Relaxed structures: HfO2

In strained HfO2, one Hf atom in 8 was replaced by Si or Ti. All runs used one cell of 24 atoms, in which the atoms and the lattice normal to the strained plane relaxed.

HfO2 (P42/nmc), under -3% of biaxial strain in the (001) plane, relaxed in PBE (Quantum ESPRESSO):
{"group": "P4_2/nmc", "origin": 2, "cell": {"a": 3.481, "c": 5.339}, "sites": [["Hf", "2b", 0.25, 0.75, 0.75], ["O", "4d", 0.25, 0.25, 0.0552]]}

Si substituting for Hf in HfO2 (P42/nmc), under -3% of biaxial strain in the (001) plane, 1 in 8, relaxed in PBE (Quantum ESPRESSO):
{"group": "I-4m2", "cell": {"a": 6.962, "c": 10.465}, "sites": [["Hf", "2d", 0, 0.5, 0.75], ["Hf", "4e", 0, 0, 0.2558], ["Hf", "8g", 0.2473, 0.2473, 0.5], ["O", "8i", 0, 0.211, 0.4043], ["O", "8i", 0, 0.2135, 0.8986], ["O", "8i", 0, 0.2685, 0.6447], ["O", "8i", 0, 0.2961, 0.1615], ["Si", "2c", 0, 0.5, 0.25]]}

Ti substituting for Hf in HfO2 (P42/nmc), under -3% of biaxial strain in the (001) plane, 1 in 8, relaxed in PBE (Quantum ESPRESSO):
{"group": "I-4m2", "cell": {"a": 6.962, "c": 10.616}, "sites": [["Hf", "2d", 0, 0.5, 0.75], ["Hf", "4e", 0, 0, 0.2519], ["Hf", "8g", 0.2484, 0.2484, 0.5], ["O", "8i", 0, 0.2317, 0.9022], ["O", "8i", 0, 0.2336, 0.404], ["O", "8i", 0, 0.2579, 0.6508], ["O", "8i", 0, 0.2677, 0.1591], ["Ti", "2c", 0, 0.5, 0.25]]}
